Sn6Ge7Pb3 (Pm)

Sn6Ge7Pb3 was derived from Sn6Ge7Si3 (Pm; itself made from Ge by substitution) by replacing Si by Pb.

The geometry is from r2SCAN (VASP, 520 eV cutoff) under symmetry constraints. Values from PBEsol (VASP) and the machine-learned potential SevenNet-l3i5 follow a separate relaxation.

Computing times, on virtual CPUs of a shared Intel Xeon server
Method | k-points | One run
r2SCAN (VASP) | 4×8×2 | not given
r2SCAN (GPAW) | 4×8×2 | 9.2 min on 8 CPUs
PBEsol (VASP) | 4×8×2 | not given
TPSS (VASP) | 4×8×2 | not given
SevenNet-l3i5 | n/a | under 1 s on 1 CPU
One run is the wall time to compute the 16-atom cell from scratch, at fixed geometry with those k-points, plus any analysis of its bands, orbitals and charges, which differs between methods.

The density of states is a broadened average over interpolated bands, and can be 20% or more from the value at the Fermi level itself.

Method | Formation energy (eV/atom) | Volume per atom (Å³) | Density of states within 0.4 eV of E_F (states/eV per atom)
r2SCAN | 0.158 | 30.76 | 0.17
PBEsol | 0.169 | 30.39 | 0.22
SevenNet-l3i5 | 0.101 | 31.56 | n/a

It has no band gap in r2SCAN. r2SCAN-L in the program VASP has no result, as it failed a test of convergence.

In r2SCAN it is unstable against its elements.

The crystal is monoclinic (Pm). Its primitive cell in extended XYZ format, in Å:
16
Lattice="7.6498 0 0.0171 0 4.4034 0 0.0321 0 14.6096" pbc="T T T"
Pb 6.408 2.202 9.53
Pb 6.52 2.202 12.492
Pb 3.794 2.202 13.464
Ge 0.013 0 5.655
Ge 0.092 0 13.471
Ge 1.273 2.202 4.981
Ge 1.275 2.202 2.476
Ge 3.837 2.202 5.705
Ge 5.12 0 5.01
Ge 5.15 0 2.493
Sn 0.026 0 8.28
Sn 0.044 0 1.543
Sn 3.809 2.202 8.373
Sn 3.833 2.202 1.715
Sn 2.52 0 9.476
Sn 2.442 0 12.316